Relaxed structures: CdO

One point defect at a time was put into CdO: Cd vacancy; O interstitial; Li interstitial. The perfect cell has 32 atoms. Its lattice was held, and the atoms relaxed.

A neutral Cd vacancy in CdO (Fm-3m), 32-atom cell, relaxed in r2SCAN (VASP):
{"group": "Im-3m", "cell": {"a": 9.449}, "sites": [["Cd", "6b", 0, 0, 0.5], ["Cd", "24h", 0, 0.2462, 0.2462], ["O", "8c", 0.25, 0.25, 0.25], ["O", "12d", 0, 0.25, 0.5], ["O", "12e", 0, 0, 0.2676]]}

A neutral Cd vacancy in CdO (Fm-3m), 32-atom cell, relaxed in PBEsol (VASP):
{"group": "Im-3m", "cell": {"a": 9.414}, "sites": [["Cd", "6b", 0, 0, 0.5], ["Cd", "24h", 0, 0.2463, 0.2463], ["O", "8c", 0.25, 0.25, 0.25], ["O", "12d", 0, 0.25, 0.5], ["O", "12e", 0, 0, 0.2676]]}

A neutral O interstitial in CdO (Fm-3m), 32-atom cell, relaxed in r2SCAN (VASP):
{"group": "R-3m", "cell": {"a": 13.363, "c": 8.183}, "sites": [["Cd", "3b", 0, 0, 0.5], ["Cd", "9d", 0, 0.5, 0.5], ["Cd", "18g", 0, 0.2505, 0.5], ["Cd", "18h", 0.0888, 0.1776, 0.1762], ["O", "6c", 0, 0, 0.0888], ["O", "9e", 0, 0.5, 0], ["O", "18f", 0, 0.2496, 0], ["O", "18h", 0.0857, 0.1714, 0.6597]]}

A neutral O interstitial in CdO (Fm-3m), 32-atom cell, relaxed in PBEsol (VASP):
{"group": "R-3m", "cell": {"a": 13.314, "c": 8.153}, "sites": [["Cd", "3b", 0, 0, 0.5], ["Cd", "9d", 0, 0.5, 0.5], ["Cd", "18g", 0, 0.2506, 0.5], ["Cd", "18h", 0.0888, 0.1777, 0.1764], ["O", "6c", 0, 0, 0.0888], ["O", "9e", 0, 0.5, 0], ["O", "18f", 0, 0.2495, 0], ["O", "18h", 0.0857, 0.1715, 0.6597]]}

A neutral Li interstitial in CdO (Fm-3m), 32-atom cell, relaxed in r2SCAN (VASP):
{"group": "I-43m", "cell": {"a": 9.449}, "sites": [["Cd", "8c", 0.1422, 0.1422, 0.1422], ["Cd", "24g", 0.1208, 0.1208, 0.6291], ["Li", "2a", 0, 0, 0], ["O", "8c", 0.117, 0.117, 0.883], ["O", "24g", 0.1184, 0.3718, 0.6282]]}

A neutral Li interstitial in CdO (Fm-3m), 32-atom cell, relaxed in PBEsol (VASP):
{"group": "I-43m", "cell": {"a": 9.414}, "sites": [["Cd", "8c", 0.1427, 0.1427, 0.1427], ["Cd", "24g", 0.1207, 0.1207, 0.6295], ["Li", "2a", 0, 0, 0], ["O", "8c", 0.1172, 0.1172, 0.8828], ["O", "24g", 0.1178, 0.3718, 0.6282]]}
